Relaxed structures: Ta3Nb2CN4

In Ta3Nb2CN4, every Nb atom was replaced by Ti, V or Zr. Each began in the structure of Ta3Nb2CN4, and the atoms and the lattice relaxed within its symmetry.

Ta3Nb2CN4 (P3m1), relaxed in LDA (VASP):
{"group": "P3m1", "cell": {"a": 2.935, "c": 14.226}, "sites": [["C", "1a", 0, 0, 0.6001], ["N", "1a", 0, 0, 0], ["N", "1a", 0, 0, 0.2002], ["N", "1a", 0, 0, 0.397], ["N", "1a", 0, 0, 0.8025], ["Nb", "1b", "1/3", "2/3", 0.1002], ["Nb", "1b", "1/3", "2/3", 0.5007], ["Ta", "1b", "1/3", "2/3", 0.3001], ["Ta", "1b", "1/3", "2/3", 0.6989], ["Ta", "1b", "1/3", "2/3", 0.9003]]}

Ta3Ti2CN4 (P3m1), spin-polarized, relaxed in PBEsol (our DFT code):
{"group": "P3m1", "cell": {"a": 2.931, "c": 13.949}, "sites": [["C", "1a", 0, 0, 0.5967], ["N", "1a", 0, 0, 0.0032], ["N", "1a", 0, 0, 0.199], ["N", "1a", 0, 0, 0.3976], ["N", "1a", 0, 0, 0.8028], ["Ta", "1b", "1/3", "2/3", 0.2993], ["Ta", "1b", "1/3", "2/3", 0.6966], ["Ta", "1b", "1/3", "2/3", 0.9037], ["Ti", "1b", "1/3", "2/3", 0.1015], ["Ti", "1b", "1/3", "2/3", 0.4996]]}

Ta3Ti2CN4 (P3m1), spin-polarized, relaxed in LDA (VASP) (doubtful):
{"group": "P3m1", "cell": {"a": 2.917, "c": 13.869}, "sites": [["C", "1a", 0, 0, 0.5962], ["N", "1a", 0, 0, 0.0036], ["N", "1a", 0, 0, 0.1988], ["N", "1a", 0, 0, 0.3979], ["N", "1a", 0, 0, 0.8029], ["Ta", "1b", "1/3", "2/3", 0.2993], ["Ta", "1b", "1/3", "2/3", 0.6965], ["Ta", "1b", "1/3", "2/3", 0.9039], ["Ti", "1b", "1/3", "2/3", 0.1015], ["Ti", "1b", "1/3", "2/3", 0.4993]]}

Ta3V2CN4 (P3m1), relaxed in LDA (VASP):
{"group": "P3m1", "cell": {"a": 2.863, "c": 13.763}, "sites": [["C", "1a", 0, 0, 0.5899], ["N", "1a", 0, 0, 0.0093], ["N", "1a", 0, 0, 0.1953], ["N", "1a", 0, 0, 0.4019], ["N", "1a", 0, 0, 0.8023], ["Ta", "1b", "1/3", "2/3", 0.3002], ["Ta", "1b", "1/3", "2/3", 0.695], ["Ta", "1b", "1/3", "2/3", 0.9052], ["V", "1b", "1/3", "2/3", 0.1025], ["V", "1b", "1/3", "2/3", 0.4984]]}

Ta3Zr2CN4 (P3m1), held on the lattice of Ta3Nb2CN4, relaxed in LDA (VASP):
{"group": "P3m1", "cell": {"a": 2.935, "c": 14.226}, "sites": [["C", "1a", 0, 0, 0.6069], ["N", "1a", 0, 0, 0.204], ["N", "1a", 0, 0, 0.393], ["N", "1a", 0, 0, 0.803], ["N", "1a", 0, 0, 0.994], ["Ta", "1b", "1/3", "2/3", 0.2992], ["Ta", "1b", "1/3", "2/3", 0.7005], ["Ta", "1b", "1/3", "2/3", 0.8993], ["Zr", "1b", "1/3", "2/3", 0.0993], ["Zr", "1b", "1/3", "2/3", 0.5009]]}
